Pb6ZnS7 (R-3m)

Pb6ZnS7 was derived from Pb6ZnTe7 (R-3m; itself made from PbTe by substitution) by replacing Te by S.

PBEsol: plane-wave DFT, gave the structure
MACE-MPA-0: machine-learned potential, relaxed for itself
r2SCAN: meta-GGA DFT, at the PBEsol geometry

Computing times, on virtual CPUs of a shared Intel Xeon (Granite Rapids) server
Method | k-points | One run
PBEsol | 7×7×7 | 3 min on 1 CPU
r2SCAN | 7×7×7 | 3.1 min on 2 CPUs
MACE-MPA-0 | n/a | under 1 s on 1 CPU
One run is the wall time to compute the 14-atom cell from scratch, at fixed geometry with those k-points, plus any analysis of its bands, orbitals and charges, which differs between methods.

A machine-learned potential finds that this structure, once disturbed, distorts and gains at least 25 meV per atom. Spin-orbit coupling is left out of the properties listed below, though the crystal holds Pb. The formation energy's elemental references include the S8 molecule.

The crystal is trigonal (R-3m). Its primitive cell in POSCAR format:
Pb6ZnS7
1.0
2.0389 3.5314 0
-2.0389 3.5314 0
0 -2.3543 23.4579
Zn S Pb
1 7 6
Direct
0.5 0.5 0.5
0 0 0
0.2837 0.2837 0.8512
0.5675 0.5675 0.7024
0.8509 0.8509 0.5527
0.1491 0.1491 0.4473
0.4325 0.4325 0.2976
0.7163 0.7163 0.1488
0.6419 0.6419 0.9256
0.9256 0.9256 0.7767
0.2094 0.2094 0.6283
0.7906 0.7906 0.3717
0.0744 0.0744 0.2233
0.3581 0.3581 0.0744

Zn has 6 S at 2.66 Å; Pb has 6 S at 2.93 to 2.95 Å.

Property | Method and value
Band gap (eV) | PBEsol gives 0.00, r2SCAN gives 0.35
Formation energy (eV/atom) | PBEsol gives −0.528, MACE-MPA-0 gives −0.499
Volume per atom (Å³) | PBEsol gives 24.13, MACE-MPA-0 gives 25.52
Harmonic-mean electron mass (m_e) | r2SCAN gives 0.265
Harmonic-mean hole mass (m_e) | r2SCAN gives 0.15

It has no band gap in PBEsol.

At 0 K, MACE-MPA-0 finds it unstable against strain.